Relaxed structures: SnSiO3

In SnSiO3, every Sn atom was replaced by Ge or Pb. Each began in the structure of SnSiO3, and the atoms and the lattice relaxed within its symmetry.

SnSiO3 (P2/c), relaxed in PBEsol (our DFT code):
{"group": "P2/c", "cell": {"a": 11.388, "b": 6.954, "c": 12.967, "beta": 120.84}, "sites": [["O", "2c", 0, 0.5, 0], ["O", "2f", 0.5, 0.2261, 0.25], ["O", "4g", 0.1206, 0.2786, 0.1988], ["O", "4g", 0.1464, 0.0301, 0.8503], ["O", "4g", 0.1883, 0.2456, 0.0368], ["O", "4g", 0.2522, 0.4217, 0.6666], ["O", "4g", 0.2829, 0.3643, 0.8969], ["O", "4g", 0.3542, 0.0491, 0.7842], ["O", "4g", 0.3937, 0.0547, 0.0408], ["O", "4g", 0.3985, 0.3046, 0.3854], ["Si", "4g", 0.1438, 0.4077, 0.1034], ["Si", "4g", 0.2522, 0.1766, 0.955], ["Si", "4g", 0.4603, 0.1298, 0.3441], ["Sn", "4g", 0.1267, 0.0392, 0.6759], ["Sn", "4g", 0.2197, 0.3213, 0.399], ["Sn", "4g", 0.4257, 0.3708, 0.8325]]}

SnSiO3 (P2/c), relaxed in r2SCAN (our DFT code):
{"group": "P2/c", "cell": {"a": 11.493, "b": 6.964, "c": 13.045, "beta": 121.29}, "sites": [["O", "2c", 0, 0.5, 0], ["O", "2f", 0.5, 0.2238, 0.25], ["O", "4g", 0.1257, 0.2728, 0.1944], ["O", "4g", 0.1526, 0.0323, 0.8477], ["O", "4g", 0.1882, 0.2534, 0.0297], ["O", "4g", 0.253, 0.4267, 0.6668], ["O", "4g", 0.2863, 0.3641, 0.8947], ["O", "4g", 0.3562, 0.0494, 0.7824], ["O", "4g", 0.3944, 0.0598, 0.0409], ["O", "4g", 0.3967, 0.3011, 0.3822], ["Si", "4g", 0.1443, 0.4065, 0.0994], ["Si", "4g", 0.2542, 0.1795, 0.9526], ["Si", "4g", 0.4606, 0.1295, 0.343], ["Sn", "4g", 0.1313, 0.0426, 0.6754], ["Sn", "4g", 0.2193, 0.3219, 0.3919], ["Sn", "4g", 0.4254, 0.3723, 0.8305]]}

SnSiO3 (P2/c), relaxed in SCAN+rVV10 (VASP):
{"group": "P2/c", "cell": {"a": 11.288, "b": 6.927, "c": 12.89, "beta": 120.78}, "sites": [["O", "2c", 0, 0.5, 0], ["O", "2f", 0.5, 0.2223, 0.25], ["O", "4g", 0.1192, 0.2768, 0.1987], ["O", "4g", 0.1454, 0.0343, 0.8495], ["O", "4g", 0.1902, 0.2477, 0.0381], ["O", "4g", 0.2522, 0.4241, 0.6696], ["O", "4g", 0.2849, 0.3652, 0.8986], ["O", "4g", 0.3534, 0.0509, 0.784], ["O", "4g", 0.3942, 0.0554, 0.0404], ["O", "4g", 0.3958, 0.3018, 0.3841], ["Si", "4g", 0.1431, 0.407, 0.1042], ["Si", "4g", 0.2525, 0.1776, 0.9555], ["Si", "4g", 0.4593, 0.1281, 0.3439], ["Sn", "4g", 0.1237, 0.0416, 0.6745], ["Sn", "4g", 0.218, 0.3221, 0.3999], ["Sn", "4g", 0.4276, 0.3704, 0.8332]]}

GeSiO3 (P2/c), relaxed in r2SCAN (our DFT code):
{"group": "P2/c", "cell": {"a": 11.434, "b": 6.823, "c": 12.795, "beta": 121.58}, "sites": [["Ge", "4g", 0.1317, 0.0052, 0.6866], ["Ge", "4g", 0.2445, 0.358, 0.3901], ["Ge", "4g", 0.4057, 0.3314, 0.8073], ["O", "2c", 0, 0.5, 0], ["O", "2f", 0.5, 0.2283, 0.25], ["O", "4g", 0.1446, 0.2841, 0.2023], ["O", "4g", 0.1495, 0.024, 0.8399], ["O", "4g", 0.1899, 0.2632, 0.0218], ["O", "4g", 0.2581, 0.4089, 0.6593], ["O", "4g", 0.2859, 0.3578, 0.8801], ["O", "4g", 0.3486, 0.0418, 0.7787], ["O", "4g", 0.3951, 0.0568, 0.0378], ["O", "4g", 0.4029, 0.3093, 0.3906], ["Si", "4g", 0.1503, 0.416, 0.0962], ["Si", "4g", 0.2533, 0.1741, 0.945], ["Si", "4g", 0.4608, 0.1359, 0.3452]]}

PbSiO3 (P2/c), relaxed in PBEsol (our DFT code):
{"group": "P2/c", "cell": {"a": 11.203, "b": 7.05, "c": 12.988, "beta": 119.48}, "sites": [["O", "2c", 0, 0.5, 0], ["O", "2f", 0.5, 0.2303, 0.25], ["O", "4g", 0.0995, 0.2882, 0.1967], ["O", "4g", 0.1382, 0.0384, 0.8576], ["O", "4g", 0.1824, 0.2336, 0.0471], ["O", "4g", 0.2482, 0.4241, 0.6662], ["O", "4g", 0.2787, 0.3667, 0.9089], ["O", "4g", 0.3617, 0.0501, 0.7897], ["O", "4g", 0.3879, 0.053, 0.0441], ["O", "4g", 0.402, 0.2953, 0.3943], ["Pb", "4g", 0.1266, 0.0542, 0.6748], ["Pb", "4g", 0.1989, 0.3095, 0.4024], ["Pb", "4g", 0.436, 0.3796, 0.8463], ["Si", "4g", 0.1388, 0.4069, 0.1087], ["Si", "4g", 0.2479, 0.1769, 0.962], ["Si", "4g", 0.4635, 0.1294, 0.3466]]}

PbSiO3 (P2/c), relaxed in SCAN+rVV10 (VASP):
{"group": "P2/c", "cell": {"a": 11.135, "b": 7.0, "c": 12.894, "beta": 119.58}, "sites": [["O", "2c", 0, 0.5, 0], ["O", "2f", 0.5, 0.2252, 0.25], ["O", "4g", 0.0975, 0.2855, 0.1965], ["O", "4g", 0.1383, 0.0491, 0.8555], ["O", "4g", 0.1854, 0.2365, 0.0491], ["O", "4g", 0.2467, 0.4238, 0.6704], ["O", "4g", 0.2865, 0.3728, 0.9157], ["O", "4g", 0.3622, 0.0569, 0.7888], ["O", "4g", 0.3876, 0.0511, 0.0435], ["O", "4g", 0.3993, 0.289, 0.3923], ["Pb", "4g", 0.1257, 0.0643, 0.6715], ["Pb", "4g", 0.1973, 0.3026, 0.4034], ["Pb", "4g", 0.4417, 0.3857, 0.8492], ["Si", "4g", 0.1382, 0.4063, 0.1101], ["Si", "4g", 0.25, 0.1813, 0.9632], ["Si", "4g", 0.4627, 0.1238, 0.3461]]}

GeSiO3 (P2/c), held on the lattice of SnSiO3, relaxed in PBEsol (our DFT code):
{"group": "P2/c", "cell": {"a": 11.388, "b": 6.954, "c": 12.967, "beta": 120.84}, "sites": [["Ge", "4g", 0.1364, 0.0032, 0.6931], ["Ge", "4g", 0.239, 0.3598, 0.3848], ["Ge", "4g", 0.4023, 0.334, 0.8057], ["O", "2c", 0, 0.5, 0], ["O", "2f", 0.5, 0.2279, 0.25], ["O", "4g", 0.1425, 0.287, 0.2015], ["O", "4g", 0.1519, 0.018, 0.8458], ["O", "4g", 0.1888, 0.2628, 0.0221], ["O", "4g", 0.257, 0.4103, 0.6576], ["O", "4g", 0.2807, 0.3544, 0.8768], ["O", "4g", 0.349, 0.0377, 0.7814], ["O", "4g", 0.3967, 0.063, 0.0383], ["O", "4g", 0.4016, 0.315, 0.3879], ["Si", "4g", 0.1496, 0.4156, 0.096], ["Si", "4g", 0.2532, 0.1734, 0.9456], ["Si", "4g", 0.4604, 0.1391, 0.3452]]}

GeSiO3 (P2/c), held on the lattice of SnSiO3, relaxed in r2SCAN (our DFT code):
{"group": "P2/c", "cell": {"a": 11.492, "b": 6.964, "c": 13.044, "beta": 121.29}, "sites": [["Ge", "4g", 0.1382, 0.0053, 0.6914], ["Ge", "4g", 0.2422, 0.3603, 0.3822], ["Ge", "4g", 0.4021, 0.3321, 0.8038], ["O", "2c", 0, 0.5, 0], ["O", "2f", 0.5, 0.2227, 0.25], ["O", "4g", 0.1465, 0.2822, 0.1983], ["O", "4g", 0.1546, 0.0277, 0.8417], ["O", "4g", 0.1895, 0.2718, 0.0174], ["O", "4g", 0.2561, 0.4121, 0.6589], ["O", "4g", 0.2863, 0.3577, 0.8779], ["O", "4g", 0.3515, 0.0404, 0.7813], ["O", "4g", 0.3952, 0.0668, 0.0378], ["O", "4g", 0.401, 0.308, 0.3865], ["Si", "4g", 0.1496, 0.4154, 0.0936], ["Si", "4g", 0.2543, 0.1791, 0.9439], ["Si", "4g", 0.4617, 0.1365, 0.345]]}

GeSiO3 (P2/c), held on the lattice of SnSiO3, relaxed in SCAN+rVV10 (VASP):
{"group": "P2/c", "cell": {"a": 11.29, "b": 6.928, "c": 12.889, "beta": 120.82}, "sites": [["Ge", "4g", 0.1321, 0.006, 0.6898], ["Ge", "4g", 0.2387, 0.3599, 0.3857], ["Ge", "4g", 0.4052, 0.3332, 0.807], ["O", "2c", 0, 0.5, 0], ["O", "2f", 0.5, 0.2228, 0.25], ["O", "4g", 0.1414, 0.2833, 0.201], ["O", "4g", 0.1498, 0.0251, 0.843], ["O", "4g", 0.1902, 0.2645, 0.0229], ["O", "4g", 0.2575, 0.4132, 0.6611], ["O", "4g", 0.2848, 0.3569, 0.88], ["O", "4g", 0.3491, 0.0424, 0.7811], ["O", "4g", 0.3958, 0.0615, 0.0375], ["O", "4g", 0.3998, 0.3079, 0.388], ["Si", "4g", 0.1493, 0.4146, 0.0967], ["Si", "4g", 0.2532, 0.1751, 0.9456], ["Si", "4g", 0.4603, 0.1348, 0.3454]]}
